Relaxed structures: Li3N

Biaxial strain was applied to Li3N in the (0001) plane. Positive strain is tensile. The atoms and the rest of the lattice relaxed, so that the only stress is the imposed one.

Li3N (P6/mmm), relaxed in AM05 (VASP):
{"group": "P6/mmm", "cell": {"a": 3.631, "c": 3.869}, "sites": [["Li", "1b", 0, 0, 0.5], ["Li", "2c", "1/3", "2/3", 0], ["N", "1a", 0, 0, 0]]}

Li3N (P6/mmm), relaxed in r2SCAN+D4 (our DFT code):
{"group": "P6/mmm", "cell": {"a": 3.601, "c": 3.845}, "sites": [["Li", "1b", 0, 0, 0.5], ["Li", "2c", "1/3", "2/3", 0], ["N", "1a", 0, 0, 0]]}

Li3N (P6/mmm), relaxed in LDA (SIESTA):
{"group": "P6/mmm", "cell": {"a": 3.6, "c": 3.836}, "sites": [["Li", "1b", 0, 0, 0.5], ["Li", "2c", "1/3", "2/3", 0], ["N", "1a", 0, 0, 0]]}

Li3N (P6/mmm), -2% biaxial strain in the (0001) plane, relaxed in r2SCAN (our DFT code):
{"group": "P6/mmm", "cell": {"a": 3.537, "c": 3.863}, "sites": [["Li", "1b", 0, 0, 0.5], ["Li", "2c", "1/3", "2/3", 0], ["N", "1a", 0, 0, 0]]}

Li3N (P6/mmm), -2% biaxial strain in the (0001) plane, relaxed in PBEsol (our DFT code):
{"group": "P6/mmm", "cell": {"a": 3.535, "c": 3.852}, "sites": [["Li", "1b", 0, 0, 0.5], ["Li", "2c", "1/3", "2/3", 0], ["N", "1a", 0, 0, 0]]}

Li3N (P6/mmm), -2% biaxial strain in the (0001) plane, relaxed in AM05 (VASP):
{"group": "P6/mmm", "cell": {"a": 3.558, "c": 3.877}, "sites": [["Li", "1b", 0, 0, 0.5], ["Li", "2c", "1/3", "2/3", 0], ["N", "1a", 0, 0, 0]]}

Li3N (P6/mmm), -2% biaxial strain in the (0001) plane, relaxed in r2SCAN+D4 (our DFT code):
{"group": "P6/mmm", "cell": {"a": 3.529, "c": 3.851}, "sites": [["Li", "1b", 0, 0, 0.5], ["Li", "2c", "1/3", "2/3", 0], ["N", "1a", 0, 0, 0]]}

Li3N (P6/mmm), -2% biaxial strain in the (0001) plane, relaxed in LDA (SIESTA):
{"group": "P6/mmm", "cell": {"a": 3.529, "c": 3.846}, "sites": [["Li", "1b", 0, 0, 0.5], ["Li", "2c", "1/3", "2/3", 0], ["N", "1a", 0, 0, 0]]}

Li3N (P6/mmm), -1% biaxial strain in the (0001) plane, relaxed in r2SCAN (our DFT code):
{"group": "P6/mmm", "cell": {"a": 3.573, "c": 3.859}, "sites": [["Li", "1b", 0, 0, 0.5], ["Li", "2c", "1/3", "2/3", 0], ["N", "1a", 0, 0, 0]]}

Li3N (P6/mmm), -1% biaxial strain in the (0001) plane, relaxed in AM05 (VASP):
{"group": "P6/mmm", "cell": {"a": 3.595, "c": 3.873}, "sites": [["Li", "1b", 0, 0, 0.5], ["Li", "2c", "1/3", "2/3", 0], ["N", "1a", 0, 0, 0]]}

Li3N (P6/mmm), -1% biaxial strain in the (0001) plane, relaxed in r2SCAN+D4 (our DFT code):
{"group": "P6/mmm", "cell": {"a": 3.565, "c": 3.848}, "sites": [["Li", "1b", 0, 0, 0.5], ["Li", "2c", "1/3", "2/3", 0], ["N", "1a", 0, 0, 0]]}

Li3N (P6/mmm), -1% biaxial strain in the (0001) plane, relaxed in LDA (SIESTA):
{"group": "P6/mmm", "cell": {"a": 3.565, "c": 3.841}, "sites": [["Li", "1b", 0, 0, 0.5], ["Li", "2c", "1/3", "2/3", 0], ["N", "1a", 0, 0, 0]]}

Li3N (P6/mmm), +1% biaxial strain in the (0001) plane, relaxed in r2SCAN (our DFT code):
{"group": "P6/mmm", "cell": {"a": 3.645, "c": 3.852}, "sites": [["Li", "1b", 0, 0, 0.5], ["Li", "2c", "1/3", "2/3", 0], ["N", "1a", 0, 0, 0]]}

Li3N (P6/mmm), +1% biaxial strain in the (0001) plane, relaxed in AM05 (VASP):
{"group": "P6/mmm", "cell": {"a": 3.667, "c": 3.865}, "sites": [["Li", "1b", 0, 0, 0.5], ["Li", "2c", "1/3", "2/3", 0], ["N", "1a", 0, 0, 0]]}

Li3N (P6/mmm), +1% biaxial strain in the (0001) plane, relaxed in r2SCAN+D4 (our DFT code):
{"group": "P6/mmm", "cell": {"a": 3.637, "c": 3.842}, "sites": [["Li", "1b", 0, 0, 0.5], ["Li", "2c", "1/3", "2/3", 0], ["N", "1a", 0, 0, 0]]}

Li3N (P6/mmm), +1% biaxial strain in the (0001) plane, relaxed in LDA (SIESTA):
{"group": "P6/mmm", "cell": {"a": 3.637, "c": 3.83}, "sites": [["Li", "1b", 0, 0, 0.5], ["Li", "2c", "1/3", "2/3", 0], ["N", "1a", 0, 0, 0]]}

Li3N (P6/mmm), +2% biaxial strain in the (0001) plane, relaxed in r2SCAN (our DFT code):
{"group": "P6/mmm", "cell": {"a": 3.681, "c": 3.849}, "sites": [["Li", "1b", 0, 0, 0.5], ["Li", "2c", "1/3", "2/3", 0], ["N", "1a", 0, 0, 0]]}

Li3N (P6/mmm), +2% biaxial strain in the (0001) plane, relaxed in AM05 (VASP):
{"group": "P6/mmm", "cell": {"a": 3.704, "c": 3.862}, "sites": [["Li", "1b", 0, 0, 0.5], ["Li", "2c", "1/3", "2/3", 0], ["N", "1a", 0, 0, 0]]}

Li3N (P6/mmm), +2% biaxial strain in the (0001) plane, relaxed in r2SCAN+D4 (our DFT code):
{"group": "P6/mmm", "cell": {"a": 3.673, "c": 3.839}, "sites": [["Li", "1b", 0, 0, 0.5], ["Li", "2c", "1/3", "2/3", 0], ["N", "1a", 0, 0, 0]]}

Li3N (P6/mmm), +2% biaxial strain in the (0001) plane, relaxed in LDA (SIESTA):
{"group": "P6/mmm", "cell": {"a": 3.673, "c": 3.826}, "sites": [["Li", "1b", 0, 0, 0.5], ["Li", "2c", "1/3", "2/3", 0], ["N", "1a", 0, 0, 0]]}

Li3N (P6/mmm), +2% biaxial strain in the (0001) plane, other dimensions held, relaxed in r2SCAN (our DFT code):
{"group": "P6/mmm", "cell": {"a": 3.681, "c": 3.856}, "sites": [["Li", "1b", 0, 0, 0.5], ["Li", "2c", "1/3", "2/3", 0], ["N", "1a", 0, 0, 0]]}

Li3N (P6/mmm), +2% biaxial strain in the (0001) plane, other dimensions held, relaxed in AM05 (VASP):
{"group": "P6/mmm", "cell": {"a": 3.704, "c": 3.869}, "sites": [["Li", "1b", 0, 0, 0.5], ["Li", "2c", "1/3", "2/3", 0], ["N", "1a", 0, 0, 0]]}

Li3N (P6/mmm), +2% biaxial strain in the (0001) plane, other dimensions held, relaxed in r2SCAN+D4 (our DFT code):
{"group": "P6/mmm", "cell": {"a": 3.673, "c": 3.844}, "sites": [["Li", "1b", 0, 0, 0.5], ["Li", "2c", "1/3", "2/3", 0], ["N", "1a", 0, 0, 0]]}

Li3N (P6/mmm), +2% biaxial strain in the (0001) plane, other dimensions held, relaxed in LDA (SIESTA):
{"group": "P6/mmm", "cell": {"a": 3.673, "c": 3.835}, "sites": [["Li", "1b", 0, 0, 0.5], ["Li", "2c", "1/3", "2/3", 0], ["N", "1a", 0, 0, 0]]}
